Relaxed structures: Hf5TiC6

Films of Hf5TiC6 with (100) faces were cut to different thicknesses. Each has the bulk's composition, and bare surfaces. Indices refer to the conventional cell of the ordered crystal (C2/m). On the cubic axes of the simpler crystal in which Ti and Hf aren't told apart, (100) is of the type {110}. The in-plane lattice was held at the bulk's, and all atoms relaxed.

The (100) surface of Hf5TiC6 (C2/m), 4.8 Å film, relaxed in PBEsol (Quantum ESPRESSO):
12
Lattice="3.2293 0 0 0 9.1259 0 0 0 16.2491" pbc="T T F"
C 0 6.843 6.549
Hf 0 0.043 6.608
C 0 2.28 6.638
Hf 0 4.517 6.608
C 1.615 0.053 8.125
Ti 1.615 2.28 8.125
C 1.615 4.508 8.125
Hf 1.615 6.843 8.125
Hf 0 0.043 9.641
C 0 2.28 9.611
Hf 0 4.517 9.641
C 0 6.843 9.7

The (100) surface of Hf5TiC6 (C2/m), 9.7 Å film, relaxed in PBEsol (Quantum ESPRESSO):
24
Lattice="3.2293 0 0 0 9.1259 0 0 0 21.0838" pbc="T T F"
C 0 6.842 6.543
Hf 0 0.044 6.649
Hf 0 4.515 6.642
C 0 2.28 6.707
C 1.615 0.045 8.059
Ti 1.615 2.278 8.091
C 1.615 4.515 8.055
Hf 1.615 6.844 8.069
C 0 2.277 9.729
C 0 6.845 9.745
Hf 0 0.017 9.789
Hf 0 4.541 9.767
Hf 1.615 2.261 11.295
C 1.615 4.558 11.339
Hf 1.615 6.863 11.317
C 1.615 0.001 11.355
Ti 0 0 12.993
C 0 2.233 13.025
Hf 0 4.56 13.015
C 0 6.889 13.028
Hf 1.615 2.234 14.435
Hf 1.615 6.889 14.442
C 1.615 9.124 14.377
C 1.615 4.562 14.541

The (100) surface of Hf5TiC6 (C2/m), 14.5 Å film, relaxed in PBEsol (Quantum ESPRESSO):
36
Lattice="3.2293 0 0 0 9.1259 0 0 0 25.9185" pbc="T T F"
C 0 6.846 6.517
Hf 0 0.052 6.644
Hf 0 4.508 6.628
C 0 2.279 6.678
C 1.615 4.513 8.047
C 1.615 0.047 8.066
Ti 1.615 2.277 8.113
Hf 1.615 6.845 8.082
C 0 2.274 9.698
C 0 6.849 9.715
Hf 0 0.018 9.789
Hf 0 4.54 9.758
Hf 1.615 2.261 11.343
C 1.615 4.558 11.331
C 1.615 0.001 11.392
Hf 1.615 6.863 11.365
C 0 2.234 12.957
Hf 0 4.561 12.959
C 0 6.887 12.961
Ti 0 9.124 12.959
C 1.615 9.121 14.526
Hf 1.615 2.258 14.554
C 1.615 4.563 14.588
Hf 1.615 6.86 14.576
Hf 0 9.104 16.129
C 0 2.273 16.204
Hf 0 4.581 16.16
C 0 6.847 16.221
Hf 1.615 2.276 17.836
Ti 1.615 6.844 17.806
C 1.615 4.608 17.871
C 1.615 9.074 17.853
C 0 6.843 19.24
Hf 0 4.613 19.29
Hf 0 9.069 19.274
C 0 2.275 19.402
